Orthorhombic NiCdBi8 from first principles

NiCdBi8 was modelled from PdCdSn8 (C2; itself made from AuSn4 by substitution) by replacing Pd by Ni, then replacing Sn by Bi.

VASP relaxed the cell in PBEsol, with PBE PAW potentials (Ni, Cd, Bi_d), a 500 eV cutoff, Gaussian smearing of 0.1 eV. A copy was also relaxed with the machine-learned potential PET-OMat-S.

Computing times, on virtual CPUs of a shared server
Method | k-points | One run
PBEsol (VASP) | 6×6×5 | 3.1 min on 6 CPUs
r2SCAN (VASP) | 6×6×5 | 8.8 min on 2 CPUs
PET-OMat-S | n/a | under 1 s on 1 CPU
One run is the wall time to compute the 10-atom cell from scratch, at fixed geometry with those k-points, plus any analysis of its bands, orbitals and charges, which differs between methods.

A machine-learned potential finds that this structure, once disturbed, distorts and gains at least 8 meV per atom. The density of states is a broadened average over interpolated bands, and can be 20% or more from the value at the Fermi level itself. The properties listed below are for a state with no moment on Ni.

The crystal is orthorhombic (C222). Its primitive cell in JSON:
{"lattice_angstrom": [[3.3368, -6.2697, 0.0], [3.3368, 6.2697, 0.0], [0.0, 0.0, 6.8179]], "species": ["Ni", "Cd", "Bi", "Bi", "Bi", "Bi", "Bi", "Bi", "Bi", "Bi"], "fractional": [[0.008, 0.992, 0.0], [0.508, 0.492, 0.5], [0.576, 0.8155, 0.8527], [0.1845, 0.424, 0.1473], [0.0392, 0.2802, 0.6881], [0.7198, 0.9608, 0.3119], [0.9769, 0.7037, 0.6881], [0.2963, 0.0231, 0.3119], [0.44, 0.1684, 0.8527], [0.8316, 0.56, 0.1473]]}

Formation energy (eV/atom): PBEsol gives 0.049, PET-OMat-S gives 0.092
Volume per atom (Å³): PBEsol gives 28.53, PET-OMat-S gives 30.12
Density of states at E_F (states/eV per atom): PBEsol gives 0.55

It has no band gap in PBEsol.

At 0 K, PET-OMat-S finds almost no stiffness against one strain. In PBEsol it is unstable against its elements.